Relaxed structures: Pb2HfSnO6

Hydrostatic pressure was applied to Pb2HfSnO6. The atoms and the lattice relaxed at each pressure.

Pb2HfSnO6 (P4/mmm), unstable to distortion according to a learned potential, relaxed in revTPSS (VASP):
{"group": "P4/mmm", "cell": {"a": 4.11, "c": 8.154}, "sites": [["Hf", "1c", 0.5, 0.5, 0], ["O", "2e", 0, 0.5, 0.5], ["O", "2f", 0, 0.5, 0], ["O", "2h", 0.5, 0.5, 0.2517], ["Pb", "2g", 0, 0, 0.2528], ["Sn", "1d", 0.5, 0.5, 0.5]]}

Pb2HfSnO6 (P4/mmm), at 5 GPa, relaxed in r2SCAN (VASP):
{"group": "P4/mmm", "cell": {"a": 4.074, "c": 8.089}, "sites": [["Hf", "1c", 0.5, 0.5, 0], ["O", "2e", 0, 0.5, 0.5], ["O", "2f", 0, 0.5, 0], ["O", "2h", 0.5, 0.5, 0.2518], ["Pb", "2g", 0, 0, 0.2522], ["Sn", "1d", 0.5, 0.5, 0.5]]}

Pb2HfSnO6 (P4/mmm), at 5 GPa, relaxed in PBEsol (VASP):
{"group": "P4/mmm", "cell": {"a": 4.066, "c": 8.062}, "sites": [["Hf", "1c", 0.5, 0.5, 0], ["O", "2e", 0, 0.5, 0.5], ["O", "2f", 0, 0.5, 0], ["O", "2h", 0.5, 0.5, 0.2515], ["Pb", "2g", 0, 0, 0.2521], ["Sn", "1d", 0.5, 0.5, 0.5]]}

Pb2HfSnO6 (P4/mmm), at 5 GPa, relaxed in revTPSS (VASP):
{"group": "P4/mmm", "cell": {"a": 4.072, "c": 8.083}, "sites": [["Hf", "1c", 0.5, 0.5, 0], ["O", "2e", 0, 0.5, 0.5], ["O", "2f", 0, 0.5, 0], ["O", "2h", 0.5, 0.5, 0.2517], ["Pb", "2g", 0, 0, 0.2525], ["Sn", "1d", 0.5, 0.5, 0.5]]}

Pb2HfSnO6 (P4/mmm), at 10 GPa, relaxed in r2SCAN (VASP):
{"group": "P4/mmm", "cell": {"a": 4.041, "c": 8.028}, "sites": [["Hf", "1c", 0.5, 0.5, 0], ["O", "2e", 0, 0.5, 0.5], ["O", "2f", 0, 0.5, 0], ["O", "2h", 0.5, 0.5, 0.2518], ["Pb", "2g", 0, 0, 0.2521], ["Sn", "1d", 0.5, 0.5, 0.5]]}

Pb2HfSnO6 (P4/mmm), at 10 GPa, relaxed in PBEsol (VASP):
{"group": "P4/mmm", "cell": {"a": 4.032, "c": 8.0}, "sites": [["Hf", "1c", 0.5, 0.5, 0], ["O", "2e", 0, 0.5, 0.5], ["O", "2f", 0, 0.5, 0], ["O", "2h", 0.5, 0.5, 0.2515], ["Pb", "2g", 0, 0, 0.2519], ["Sn", "1d", 0.5, 0.5, 0.5]]}

Pb2HfSnO6 (P4/mmm), at 10 GPa, relaxed in revTPSS (VASP):
{"group": "P4/mmm", "cell": {"a": 4.039, "c": 8.019}, "sites": [["Hf", "1c", 0.5, 0.5, 0], ["O", "2e", 0, 0.5, 0.5], ["O", "2f", 0, 0.5, 0], ["O", "2h", 0.5, 0.5, 0.2518], ["Pb", "2g", 0, 0, 0.2523], ["Sn", "1d", 0.5, 0.5, 0.5]]}

Pb2HfSnO6 (P4/mmm), at 15 GPa, relaxed in r2SCAN (VASP):
{"group": "P4/mmm", "cell": {"a": 4.012, "c": 7.972}, "sites": [["Hf", "1c", 0.5, 0.5, 0], ["O", "2e", 0, 0.5, 0.5], ["O", "2f", 0, 0.5, 0], ["O", "2h", 0.5, 0.5, 0.2518], ["Pb", "2g", 0, 0, 0.2519], ["Sn", "1d", 0.5, 0.5, 0.5]]}

Pb2HfSnO6 (P4/mmm), at 15 GPa, relaxed in PBEsol (VASP):
{"group": "P4/mmm", "cell": {"a": 4.002, "c": 7.943}, "sites": [["Hf", "1c", 0.5, 0.5, 0], ["O", "2e", 0, 0.5, 0.5], ["O", "2f", 0, 0.5, 0], ["O", "2h", 0.5, 0.5, 0.2516], ["Pb", "2g", 0, 0, 0.2518], ["Sn", "1d", 0.5, 0.5, 0.5]]}

Pb2HfSnO6 (P4/mmm), at 15 GPa, relaxed in revTPSS (VASP):
{"group": "P4/mmm", "cell": {"a": 4.009, "c": 7.962}, "sites": [["Hf", "1c", 0.5, 0.5, 0], ["O", "2e", 0, 0.5, 0.5], ["O", "2f", 0, 0.5, 0], ["O", "2h", 0.5, 0.5, 0.2518], ["Pb", "2g", 0, 0, 0.2522], ["Sn", "1d", 0.5, 0.5, 0.5]]}

Pb2HfSnO6 (P4/mmm), at 20 GPa, relaxed in r2SCAN (VASP):
{"group": "P4/mmm", "cell": {"a": 3.985, "c": 7.921}, "sites": [["Hf", "1c", 0.5, 0.5, 0], ["O", "2e", 0, 0.5, 0.5], ["O", "2f", 0, 0.5, 0], ["O", "2h", 0.5, 0.5, 0.2518], ["Pb", "2g", 0, 0, 0.2518], ["Sn", "1d", 0.5, 0.5, 0.5]]}

Pb2HfSnO6 (P4/mmm), at 20 GPa, relaxed in PBEsol (VASP):
{"group": "P4/mmm", "cell": {"a": 3.975, "c": 7.891}, "sites": [["Hf", "1c", 0.5, 0.5, 0], ["O", "2e", 0, 0.5, 0.5], ["O", "2f", 0, 0.5, 0], ["O", "2h", 0.5, 0.5, 0.2516], ["Pb", "2g", 0, 0, 0.2517], ["Sn", "1d", 0.5, 0.5, 0.5]]}

Pb2HfSnO6 (P4/mmm), at 20 GPa, relaxed in revTPSS (VASP):
{"group": "P4/mmm", "cell": {"a": 3.982, "c": 7.91}, "sites": [["Hf", "1c", 0.5, 0.5, 0], ["O", "2e", 0, 0.5, 0.5], ["O", "2f", 0, 0.5, 0], ["O", "2h", 0.5, 0.5, 0.2518], ["Pb", "2g", 0, 0, 0.252], ["Sn", "1d", 0.5, 0.5, 0.5]]}
